Relaxed structures: CaZrNi2Sb2

Films of CaZrNi2Sb2 with (11-20) faces were cut to different thicknesses. Each has the bulk's composition, and bare surfaces. Indices refer to the conventional cell of the ordered crystal (R3m). On the cubic axes of the simpler crystal in which Ca and Zr aren't told apart, (11-20) is of the type {110}. The in-plane lattice was held at the bulk's, and all atoms relaxed.

CaZrNi2Sb2 (R3m), relaxed in PBEsol (Quantum ESPRESSO):
{"group": "R3m", "cell": {"a": 4.346, "c": 21.69}, "sites": [["Ca", "3a", 0, 0, 0.7497], ["Ni", "3a", 0, 0, 0.134], ["Ni", "3a", 0, 0, 0.6196], ["Sb", "3a", 0, 0, 0.5008], ["Sb", "3a", 0, 0, 0.9977], ["Zr", "3a", 0, 0, 0.2482]]}

The (11-20) surface of CaZrNi2Sb2 (R3m), 4.3 Å film, relaxed in r2SCAN (VASP):
12
Lattice="7.7752 0.0195 0 -2.4842 7.1663 0 0 0 15.1731" pbc="T T F"
Ca 1.374 1.837 6.194
Sb 1.433 7.042 6.347
Ni 6.341 0.886 6.586
Sb -1.219 3.681 6.565
Ni 1.467 4.561 6.842
Zr 3.912 5.337 6.791
Ni 2.709 0.978 8.331
Zr 5.154 1.754 8.382
Sb 0.024 0.097 8.608
Ni 5.098 4.47 8.587
Sb 2.676 3.459 8.826
Ca 0.132 5.42 8.979

The (11-20) surface of CaZrNi2Sb2 (R3m), 4.3 Å film, relaxed in PBEsol (Quantum ESPRESSO):
12
Lattice="7.653 -0.0028 0 -2.4656 7.1125 0 0 0 15.1731" pbc="T T F"
Ca 1.365 1.816 6.18
Sb 1.385 6.967 6.373
Ni 6.248 0.879 6.577
Sb -1.195 3.663 6.575
Ni 1.384 4.498 6.841
Zr 3.845 5.284 6.791
Ni 2.617 0.942 8.332
Zr 5.078 1.728 8.382
Sb 0.038 0.107 8.598
Ni 5.015 4.435 8.596
Sb 2.618 3.411 8.8
Ca 0.132 5.372 8.993

The (11-20) surface of CaZrNi2Sb2 (R3m), 6.5 Å film, relaxed in r2SCAN (VASP):
18
Lattice="7.7752 0.0195 0 -2.4842 7.1663 0 0 0 17.3462" pbc="T T F"
Ca 1.366 1.796 6.235
Sb 1.509 7.16 6.287
Sb 6.367 3.57 6.395
Ni 6.37 0.872 6.715
Ni 1.579 4.631 6.666
Zr 3.935 5.389 6.675
Sb 0.087 0.073 8.673
Ni 2.698 0.963 8.673
Zr 5.176 1.762 8.673
Sb 2.638 3.475 8.673
Ni 5.083 4.475 8.673
Ca 0.027 5.322 8.673
Ni 6.37 0.872 10.631
Ni 1.579 4.631 10.68
Zr 3.935 5.389 10.671
Sb 6.367 3.57 10.952
Ca 1.366 1.796 11.111
Sb 1.509 7.16 11.059

The (11-20) surface of CaZrNi2Sb2 (R3m), 6.5 Å film, relaxed in PBEsol (Quantum ESPRESSO):
18
Lattice="7.653 -0.0028 0 -2.4656 7.1125 0 0 0 17.3462" pbc="T T F"
Ca 1.342 1.76 6.237
Sb 1.457 7.091 6.33
Sb 6.289 3.537 6.413
Ni 6.284 0.854 6.714
Ni 1.482 4.557 6.656
Zr 3.86 5.333 6.677
Sb 0.09 0.072 8.673
Ni 2.641 0.943 8.673
Zr 5.105 1.749 8.673
Sb 2.571 3.448 8.673
Ni 5.004 4.433 8.673
Ca 0.032 5.298 8.673
Ni 6.284 0.854 10.632
Ni 1.482 4.557 10.69
Zr 3.86 5.333 10.669
Sb 6.289 3.537 10.933
Sb 1.457 7.091 11.016
Ca 1.342 1.76 11.11

The (11-20) surface of CaZrNi2Sb2 (R3m), 8.7 Å film, relaxed in r2SCAN (VASP):
24
Lattice="7.7752 0.0195 0 -2.4842 7.1663 0 0 0 19.5193" pbc="T T F"
Ca 1.36 1.804 6.269
Sb 1.495 7.163 6.283
Sb 6.374 3.589 6.419
Ni 6.34 0.886 6.705
Ni 1.584 4.627 6.65
Zr 3.93 5.371 6.688
Sb 0.019 0.02 8.638
Ni 2.779 0.956 8.622
Ca 0.058 5.344 8.618
Zr 5.174 1.789 8.654
Sb 2.652 3.523 8.678
Ni 5.111 4.467 8.724
Ni 6.353 0.884 10.795
Sb 1.41 7.106 10.841
Ca 1.3 1.761 10.902
Sb -1.224 3.603 10.881
Ni 1.537 4.539 10.897
Zr 3.932 5.372 10.865
Zr 5.172 1.788 12.832
Ni 5.097 4.47 12.815
Ni 2.826 1.044 12.869
Sb 5.132 7.173 13.1
Sb 2.737 3.58 13.237
Ca 0.118 5.387 13.251

The (11-20) surface of CaZrNi2Sb2 (R3m), 8.7 Å film, relaxed in PBEsol (Quantum ESPRESSO):
24
Lattice="7.653 -0.0028 0 -2.4656 7.1125 0 0 0 19.5193" pbc="T T F"
Ca 1.335 1.773 6.275
Sb 1.444 7.089 6.33
Sb 6.296 3.557 6.447
Ni 6.256 0.868 6.72
Ni 1.477 4.553 6.656
Zr 3.854 5.318 6.701
Sb 0.037 0.024 8.65
Ni 2.699 0.933 8.615
Ca 0.06 5.306 8.64
Zr 5.1 1.766 8.666
Sb 2.593 3.493 8.68
Ni 5.035 4.421 8.724
Ni 6.268 0.865 10.795
Sb 1.36 7.049 10.839
Ca 1.293 1.749 10.88
Sb -1.196 3.58 10.87
Ni 1.466 4.489 10.904
Zr 3.868 5.322 10.854
Zr 5.087 1.762 12.818
Ni 5.023 4.424 12.799
Ni 2.71 0.997 12.863
Sb 7.528 0.001 13.072
Sb 2.677 3.533 13.189
Ca 0.102 5.329 13.244
